Relaxed structures: CoIr2

Biaxial strain was applied to CoIr2 in the (0001) plane. Positive strain is tensile. Indices refer to the conventional cell of the ordered crystal (P-3m1). On the cubic axes of the simpler crystal in which Co and Ir aren't told apart, (0001) is of the type {111}. The atoms and the rest of the lattice relaxed, so that the only stress is the imposed one.

CoIr2 (P-3m1), spin-polarized, relaxed in PBE (VASP):
{"group": "P-3m1", "cell": {"a": 2.693, "c": 6.432}, "sites": [["Co", "1a", 0, 0, 0], ["Ir", "2d", "1/3", "2/3", 0.6775]]}

CoIr2 (P-3m1), +1% biaxial strain in the (0001) plane, spin-polarized, relaxed in PBEsol (Quantum ESPRESSO):
{"group": "P-3m1", "cell": {"a": 2.689, "c": 6.322}, "sites": [["Co", "1a", 0, 0, 0], ["Ir", "2d", "1/3", "2/3", 0.6775]]}

CoIr2 (P-3m1), +1% biaxial strain in the (0001) plane, spin-polarized, relaxed in PBE (VASP):
{"group": "P-3m1", "cell": {"a": 2.72, "c": 6.398}, "sites": [["Co", "1a", 0, 0, 0], ["Ir", "2d", "1/3", "2/3", 0.6774]]}

CoIr2 (P-3m1), +2% biaxial strain in the (0001) plane, spin-polarized, relaxed in PBEsol (Quantum ESPRESSO):
{"group": "P-3m1", "cell": {"a": 2.716, "c": 6.291}, "sites": [["Co", "1a", 0, 0, 0], ["Ir", "2d", "1/3", "2/3", 0.6775]]}

CoIr2 (P-3m1), +2% biaxial strain in the (0001) plane, spin-polarized, relaxed in PBE (VASP):
{"group": "P-3m1", "cell": {"a": 2.747, "c": 6.366}, "sites": [["Co", "1a", 0, 0, 0], ["Ir", "2d", "1/3", "2/3", 0.6774]]}

CoIr2 (P-3m1), +3% biaxial strain in the (0001) plane, spin-polarized, relaxed in PBEsol (Quantum ESPRESSO):
{"group": "P-3m1", "cell": {"a": 2.743, "c": 6.26}, "sites": [["Co", "1a", 0, 0, 0], ["Ir", "2d", "1/3", "2/3", 0.6775]]}

CoIr2 (P-3m1), +3% biaxial strain in the (0001) plane, spin-polarized, relaxed in PBE (VASP):
{"group": "P-3m1", "cell": {"a": 2.774, "c": 6.334}, "sites": [["Co", "1a", 0, 0, 0], ["Ir", "2d", "1/3", "2/3", 0.6774]]}

CoIr2 (P-3m1), +3% biaxial strain in the (0001) plane, other dimensions held, spin-polarized, relaxed in PBEsol (Quantum ESPRESSO):
{"group": "P-3m1", "cell": {"a": 2.743, "c": 6.355}, "sites": [["Co", "1a", 0, 0, 0], ["Ir", "2d", "1/3", "2/3", 0.6768]]}

CoIr2 (P-3m1), +3% biaxial strain in the (0001) plane, other dimensions held, spin-polarized, relaxed in PBE (VASP):
{"group": "P-3m1", "cell": {"a": 2.774, "c": 6.432}, "sites": [["Co", "1a", 0, 0, 0], ["Ir", "2d", "1/3", "2/3", 0.6768]]}
